Computed properties of CaZn3RuO6 (R-3c)

This crystal was built from Ca4RuO6 (R-3c) by replacing 75% of the Ca by Zn in an ordered pattern.

VASP relaxed the cell in r2SCAN, with PBE PAW potentials (O, Ca_sv, Zn, Ru_pv), a 520 eV cutoff, Gaussian smearing of 0.1 eV. That geometry also served for the hybrid HSE06 (VASP). A copy was also relaxed with PBEsol (VASP).

Computing times, on virtual CPUs of a shared Intel Xeon server
Method | k-points | One run
r2SCAN (VASP) | 5×5×5 | not given
PBEsol (VASP) | 5×5×5 | not given
HSE06 (VASP) | 3×3×3 | not given
PBEsol+DMFT (w2dynamics) | 6×6×6 | 20 min on 8 CPUs
One run is the wall time to compute the 22-atom cell from scratch, at fixed geometry with those k-points, plus any analysis of its bands, orbitals and charges, which differs between methods. DMFT's k-points and times are for primitive cells, which can have fewer atoms, and one run covers its bands and all the iterations of its loop.

A machine-learned potential finds that this structure, once disturbed, distorts and gains at least 164 meV per atom. The density of states is a broadened average over interpolated bands, and can be 20% or more from the value at the Fermi level itself. Bulk CaZn3RuO6 was computed with parallel spins. At its relaxed geometry under PBEsol, one antiparallel start ends within 15 meV per magnetic atom, so the true order is left open.

data_CaZn3RuO6
_symmetry_space_group_name_H-M 'R-3c'
_symmetry_Int_Tables_number 167
_cell_length_a 9.115
_cell_length_b 9.115
_cell_length_c 11.086
_cell_angle_alpha 90
_cell_angle_beta 90
_cell_angle_gamma 120
loop_
_atom_site_label
_atom_site_fract_x
_atom_site_fract_y
_atom_site_fract_z
O1 0.2092 0.0919 0.099
Ca1 0 0 0.25
Zn1 0 0.3209 0.25
Ru1 0 0 0

Band gap (eV): r2SCAN gives 0.27, HSE06 gives 1.73, PBEsol gives 0.00
Formation energy (eV/atom): r2SCAN gives −1.538, PBEsol gives −1.385
Spin moment per atom (μB): r2SCAN gives 0.18, HSE06 gives 0.18, PBEsol gives 0.18
Volume per atom (Å³): r2SCAN gives 12.08, PBEsol gives 12.09
Density of states within 0.4 eV of E_F (states/eV per atom): PBEsol gives 0.29

The r2SCAN gap is so narrow that the bands may be crossed or inverted. Dynamical mean-field theory (PBEsol+DMFT in w2dynamics; U = 4.8 eV and J = 0.62 eV on Ru d; a static U of 8 eV on O p) describes the paramagnet at 600 K. Such results depend on U and J, and a gap is typically 0.6 eV off. The paramagnet is an insulator, whose states are 73% Ru d just below the gap and 80% just above. It has a gap of about 0.7 eV and unscreened d moments of up to 1.7 μB.

At 0 K, the machine-learned potential SevenNet-l3i5 finds it unstable, with imaginary vibration at the zone centre (down to 91i cm⁻¹).